Relaxed structures: Ga4As3Sb

In Ga4As3Sb, every Ga atom was replaced by Al or In. Each began in the structure of Ga4As3Sb, and the atoms and the lattice relaxed within its symmetry.

Ga4As3Sb (Amm2), relaxed in PBEsol (VASP):
{"group": "Amm2", "cell": {"a": 4.086, "b": 8.182, "c": 11.557}, "sites": [["As", "2b", 0.5, 0, 0.8744], ["As", "4d", 0, 0.2496, 0.125], ["Ga", "2a", 0, 0, 0.5102], ["Ga", "2a", 0, 0, 0.9989], ["Ga", "4e", 0.5, 0.2408, 0.7458], ["Sb", "2b", 0.5, 0, 0.3748]]}

Al4As3Sb (Amm2), held on the lattice of Ga4As3Sb, relaxed in PBEsol (VASP):
{"group": "Amm2", "cell": {"a": 4.087, "b": 8.183, "c": 11.55}, "sites": [["Al", "2a", 0, 0, 0.5112], ["Al", "2a", 0, 0, 0.9987], ["Al", "4e", 0.5, 0.2396, 0.7452], ["As", "2b", 0.5, 0, 0.875], ["As", "4d", 0, 0.2481, 0.1251], ["Sb", "2b", 0.5, 0, 0.3745]]}
